Relaxed structures: SnSe2

In a sheet of SnSe2, every Sn atom was replaced by Ti, V or Ge. Each began in the structure of SnSe2, and the atoms and the in-plane lattice relaxed within its symmetry.

A sheet of TiSe2, held on the lattice of SnSe2, relaxed in PBE (VASP):
3
Lattice="3.869 0 0 -1.9345 3.3507 0 0 0 16.1836" pbc="T T F"
Se 1.935 1.117 6.689
Ti 0 0 8.092
Se 0 2.234 9.495
